Relaxed structures: Ta2Nb3N5

Hydrostatic pressure was applied to Ta2Nb3N5. The atoms and the lattice relaxed at each pressure.

Ta2Nb3N5 (R-3m), unstable to distortion according to a learned potential, relaxed in PBE (VASP):
{"group": "R-3m", "cell": {"a": 3.128, "c": 38.253}, "sites": [["N", "3a", 0, 0, 0], ["N", "6c", 0, 0, 0.2013], ["N", "6c", 0, 0, 0.4011], ["Nb", "3b", 0, 0, 0.5], ["Nb", "6c", 0, 0, 0.2996], ["Ta", "6c", 0, 0, 0.0996]]}

Ta2Nb3N5 (R-3m), unstable to distortion according to a learned potential, relaxed in MS2 (VASP):
{"group": "R-3m", "cell": {"a": 3.108, "c": 38.062}, "sites": [["N", "3a", 0, 0, 0], ["N", "6c", 0, 0, 0.2015], ["N", "6c", 0, 0, 0.4013], ["Nb", "3b", 0, 0, 0.5], ["Nb", "6c", 0, 0, 0.2995], ["Ta", "6c", 0, 0, 0.0996]]}

Ta2Nb3N5 (R-3m), at 5 GPa, relaxed in PBE (VASP):
{"group": "R-3m", "cell": {"a": 3.112, "c": 38.05}, "sites": [["N", "3a", 0, 0, 0], ["N", "6c", 0, 0, 0.2012], ["N", "6c", 0, 0, 0.401], ["Nb", "3b", 0, 0, 0.5], ["Nb", "6c", 0, 0, 0.2997], ["Ta", "6c", 0, 0, 0.0996]]}

Ta2Nb3N5 (R-3m), at 10 GPa, relaxed in PBE (VASP):
{"group": "R-3m", "cell": {"a": 3.098, "c": 37.861}, "sites": [["N", "3a", 0, 0, 0], ["N", "6c", 0, 0, 0.2011], ["N", "6c", 0, 0, 0.4009], ["Nb", "3b", 0, 0, 0.5], ["Nb", "6c", 0, 0, 0.2998], ["Ta", "6c", 0, 0, 0.0997]]}

Ta2Nb3N5 (R-3m), at 20 GPa, relaxed in PBE (VASP):
{"group": "R-3m", "cell": {"a": 3.071, "c": 37.517}, "sites": [["N", "3a", 0, 0, 0], ["N", "6c", 0, 0, 0.201], ["N", "6c", 0, 0, 0.4008], ["Nb", "3b", 0, 0, 0.5], ["Nb", "6c", 0, 0, 0.2998], ["Ta", "6c", 0, 0, 0.0997]]}

Ta2Nb3N5 (R-3m), at 20 GPa, relaxed in MS2 (VASP):
{"group": "R-3m", "cell": {"a": 3.055, "c": 37.36}, "sites": [["N", "3a", 0, 0, 0], ["N", "6c", 0, 0, 0.2012], ["N", "6c", 0, 0, 0.401], ["Nb", "3b", 0, 0, 0.5], ["Nb", "6c", 0, 0, 0.2997], ["Ta", "6c", 0, 0, 0.0997]]}
